Relaxed structures: ThGe2

Films of ThGe2 with (001) faces were cut to different thicknesses. Each has the bulk's composition, and bare surfaces. The in-plane lattice was held at the bulk's, and all atoms relaxed.

ThGe2 (Cmcm), relaxed in r2SCAN:
{"group": "Cmcm", "cell": {"a": 4.139, "b": 17.159, "c": 3.984}, "sites": [["Ge", "4c", 0, 0.2511, 0.25], ["Ge", "4c", 0, 0.4538, 0.75], ["Th", "4c", 0, 0.1094, 0.75]]}

ThGe2 (Cmcm), relaxed in PBEsol:
{"group": "Cmcm", "cell": {"a": 4.117, "b": 16.762, "c": 3.968}, "sites": [["Ge", "4c", 0, 0.2513, 0.25], ["Ge", "4c", 0, 0.4518, 0.75], ["Th", "4c", 0, 0.1075, 0.75]]}

The (001) surface of ThGe2 (Cmcm), 4.0 Å film, relaxed in r2SCAN:
6
Lattice="8.8248 0.0376 0 -0.9879 4.0196 0 0 0 14.9845" pbc="T T F"
Ge 7.867 1.933 6.315
Th 1.636 0.402 6.759
Ge 3.293 2.941 6.952
Ge 4.544 1.117 8.033
Th 6.201 3.655 8.226
Ge -0.03 2.124 8.67

The (001) surface of ThGe2 (Cmcm), 4.0 Å film, relaxed in PBEsol:
6
Lattice="8.63 0.0013 0 -0.9825 3.9978 0 0 0 14.9845" pbc="T T F"
Ge 7.608 1.87 6.349
Th 1.579 0.388 6.672
Ge 3.2 2.906 6.939
Ge 4.447 1.093 8.045
Th 6.068 3.611 8.312
Ge 0.04 2.129 8.636

The (001) surface of ThGe2 (Cmcm), 6.0 Å film, relaxed in r2SCAN:
9
Lattice="8.8248 0.0376 0 -0.9879 4.0196 0 0 0 16.969" pbc="T T F"
Ge 7.797 1.916 6.393
Th 1.655 0.407 6.565
Ge 3.594 3.014 6.87
Ge 4.024 0.989 8.484
Ge 0.262 2.195 8.484
Th 6.101 3.631 8.484
Ge 3.594 3.014 10.099
Th 1.655 0.407 10.404
Ge 7.797 1.916 10.576

The (001) surface of ThGe2 (Cmcm), 6.0 Å film, relaxed in PBEsol:
9
Lattice="8.63 0.0013 0 -0.9825 3.9978 0 0 0 16.969" pbc="T T F"
Ge 7.594 1.866 6.431
Th 1.625 0.399 6.522
Ge 3.454 2.968 6.821
Ge 3.957 0.972 8.484
Ge 0.347 2.205 8.484
Th 5.953 3.583 8.484
Ge 3.454 2.968 10.148
Th 1.625 0.399 10.447
Ge 7.594 1.866 10.538

The (001) surface of ThGe2 (Cmcm), 7.9 Å film, relaxed in r2SCAN:
12
Lattice="8.8248 0.0376 0 -0.9879 4.0196 0 0 0 18.9535" pbc="T T F"
Th 1.655 0.407 6.519
Ge 7.832 1.925 6.477
Ge 3.344 2.953 6.736
Ge 4.139 1.017 8.251
Th 5.996 3.605 8.322
Ge 0.354 2.218 8.572
Ge 7.483 1.839 10.381
Th 1.841 0.453 10.632
Ge 3.698 3.04 10.702
Ge 4.493 1.104 12.218
Th 6.182 3.651 12.434
Ge 0.004 2.132 12.476

The (001) surface of ThGe2 (Cmcm), 7.9 Å film, relaxed in PBEsol:
12
Lattice="8.63 0.0013 0 -0.9825 3.9978 0 0 0 18.9535" pbc="T T F"
Th 1.63 0.401 6.516
Ge 7.638 1.877 6.465
Ge 3.254 2.919 6.827
Th 5.907 3.571 8.343
Ge 4.059 0.998 8.364
Ge 0.374 2.212 8.557
Ge 7.273 1.787 10.397
Th 1.74 0.428 10.611
Ge 3.588 3.001 10.59
Ge 4.393 1.08 12.127
Th 6.018 3.599 12.437
Ge 0.009 2.122 12.488

The (001) surface of ThGe2 (Cmcm), 9.9 Å film, relaxed in r2SCAN:
15
Lattice="8.8248 0.0376 0 -0.9879 4.0196 0 0 0 20.938" pbc="T T F"
Ge 7.853 1.93 6.419
Th 1.677 0.412 6.573
Ge 3.44 2.977 6.85
Th 6.051 3.618 8.333
Ge 4.189 1.03 8.438
Ge 0.271 2.198 8.552
Th 1.842 0.453 10.469
Ge 7.485 1.84 10.469
Ge 3.698 3.04 10.469
Ge 0.271 2.198 12.386
Ge 4.189 1.03 12.5
Th 6.051 3.618 12.605
Ge 3.44 2.977 14.088
Th 1.677 0.412 14.365
Ge 7.853 1.93 14.519

The (001) surface of ThGe2 (Cmcm), 9.9 Å film, relaxed in PBEsol:
15
Lattice="8.63 0.0013 0 -0.9825 3.9978 0 0 0 20.938" pbc="T T F"
Ge 7.638 1.877 6.426
Th 1.632 0.401 6.558
Ge 3.313 2.934 6.915
Th 5.941 3.58 8.366
Ge 4.104 1.009 8.485
Ge 0.31 2.196 8.535
Th 1.762 0.433 10.469
Ge 7.294 1.793 10.469
Ge 3.612 3.007 10.469
Ge 0.31 2.196 12.403
Ge 4.104 1.009 12.453
Th 5.941 3.58 12.572
Ge 3.313 2.934 14.023
Th 1.632 0.401 14.38
Ge 7.638 1.877 14.512
